NbReSeTe3 (P3m1)

NbReSeTe3 was modelled from NbMoSeTe3 (P3m1; itself made from Mo2SeTe3 by substitution) by replacing Mo by Re.

Structure relaxed by r2SCAN+rVV10 in our DFT code. Also run on that structure: the hybrid HSE06 (our DFT code). Relaxed separately: rVV10 (our DFT code).

Computing times, on virtual CPUs of a shared AMD EPYC server
Method | k-points | One run
r2SCAN+rVV10 (our DFT code) | 11×11×3 | 1.8 min on 1 CPU
rVV10 (our DFT code) | 11×11×3 | 69 s on 1 CPU
MS2 (GPAW) | 11×11×3 | not given
HSE06 (our DFT code) | 9×9×3 | 3.2 min on 8 CPUs
One run is the wall time to compute the 6-atom cell from scratch, at fixed geometry with those k-points, plus any analysis of its bands, orbitals and charges, which differs between methods.

A machine-learned potential finds that this structure, once disturbed, distorts and gains at least 47 meV per atom. r2SCAN+rVV10 tends to overstate a metal's moments. HSE06 tends to make a metal's bands too wide and its moments too large, so a GGA is often nearer to measurement. The density of states is a broadened average over interpolated bands, and can be 20% or more from the value at the Fermi level itself. Bulk NbReSeTe3 was computed with parallel spins. At its relaxed geometry under rVV10, one antiparallel start ends within 15 meV per magnetic atom, so the true order is left open. That test may not hold for r2SCAN+rVV10, which finds much larger moments. A review of the runs doubts the spin moment per atom from MS2 (GPAW), as a missing or small moment may come from starting with too little spin, or none.

The crystal is trigonal (P3m1). Its primitive cell in POSCAR format:
NbReSeTe3
1.0
-1.8015 3.1204 0
-1.8015 -3.1204 0
0 0 13.3927
Se Nb Re Te
1 1 1 3
Direct
0 0 0.1185
0.6667 0.3333 0.2364
0 0 0.756
0.6667 0.3333 0.8835
0.6667 0.3333 0.6287
0 0 0.3768

At 0 K, r2SCAN+rVV10 finds no imaginary vibration at the zone centre.

Property | r2SCAN+rVV10 | HSE06 | rVV10
Formation energy (eV/atom) | −0.316 | n/a | −0.179
Spin moment per atom (μB) | 0.22 | 0.00 | 0.04
Volume per atom (Å³) | 25.10 | n/a | 25.91
Bulk modulus (GPa) | n/a | n/a | 40
Density of states at E_F (states/eV per atom) | 0.54 | 0.38 | 0.83
Shear modulus (GPa) | n/a | n/a | 19

It has no band gap in r2SCAN+rVV10, and the states at the Fermi level are mainly Nb d and Re d. It has none in HSE06 either. r2SCAN-L in the program VASP has no result, as it failed a test of convergence.